Relaxed structures: Fe3Ni2

Biaxial strain was applied to Fe3Ni2 in the (001) plane. Positive strain is tensile. The atoms and the rest of the lattice relaxed, so that the only stress is the imposed one.

Fe3Ni2 (P4/mmm), spin-polarized, relaxed in PBE (VASP):
{"group": "P4/mmm", "cell": {"a": 2.496, "c": 18.285}, "sites": [["Fe", "1b", 0, 0, 0.5], ["Fe", "1c", 0.5, 0.5, 0], ["Fe", "2g", 0, 0, 0.1061], ["Fe", "2g", 0, 0, 0.3029], ["Ni", "2h", 0.5, 0.5, 0.2043], ["Ni", "2h", 0.5, 0.5, 0.4015]]}

Fe3Ni2 (P4/mmm), -2.4% biaxial strain in the (001) plane, spin-polarized, relaxed in PBE (VASP):
{"group": "P4/mmm", "cell": {"a": 2.436, "c": 18.703}, "sites": [["Fe", "1b", 0, 0, 0.5], ["Fe", "1c", 0.5, 0.5, 0], ["Fe", "2g", 0, 0, 0.106], ["Fe", "2g", 0, 0, 0.3028], ["Ni", "2h", 0.5, 0.5, 0.2047], ["Ni", "2h", 0.5, 0.5, 0.4014]]}

Fe3Ni2 (P4/mmm), -1.2% biaxial strain in the (001) plane, spin-polarized, relaxed in PBE (VASP):
{"group": "P4/mmm", "cell": {"a": 2.466, "c": 18.5}, "sites": [["Fe", "1b", 0, 0, 0.5], ["Fe", "1c", 0.5, 0.5, 0], ["Fe", "2g", 0, 0, 0.1062], ["Fe", "2g", 0, 0, 0.3029], ["Ni", "2h", 0.5, 0.5, 0.2046], ["Ni", "2h", 0.5, 0.5, 0.4015]]}

Fe3Ni2 (P4/mmm), +1.2% biaxial strain in the (001) plane, spin-polarized, relaxed in PBE (VASP):
{"group": "P4/mmm", "cell": {"a": 2.526, "c": 18.063}, "sites": [["Fe", "1b", 0, 0, 0.5], ["Fe", "1c", 0.5, 0.5, 0], ["Fe", "2g", 0, 0, 0.1061], ["Fe", "2g", 0, 0, 0.3029], ["Ni", "2h", 0.5, 0.5, 0.204], ["Ni", "2h", 0.5, 0.5, 0.4015]]}

Fe3Ni2 (P4/mmm), +2.4% biaxial strain in the (001) plane, spin-polarized, relaxed in PBE (VASP):
{"group": "P4/mmm", "cell": {"a": 2.556, "c": 17.825}, "sites": [["Fe", "1b", 0, 0, 0.5], ["Fe", "1c", 0.5, 0.5, 0], ["Fe", "2g", 0, 0, 0.106], ["Fe", "2g", 0, 0, 0.3027], ["Ni", "2h", 0.5, 0.5, 0.2037], ["Ni", "2h", 0.5, 0.5, 0.4015]]}

Fe3Ni2 (P4/mmm), +2.4% biaxial strain in the (001) plane, other dimensions held, spin-polarized, relaxed in PBE (VASP):
{"group": "P4/mmm", "cell": {"a": 2.556, "c": 18.285}, "sites": [["Fe", "1b", 0, 0, 0.5], ["Fe", "1c", 0.5, 0.5, 0], ["Fe", "2g", 0, 0, 0.1065], ["Fe", "2g", 0, 0, 0.303], ["Ni", "2h", 0.5, 0.5, 0.2043], ["Ni", "2h", 0.5, 0.5, 0.4016]]}
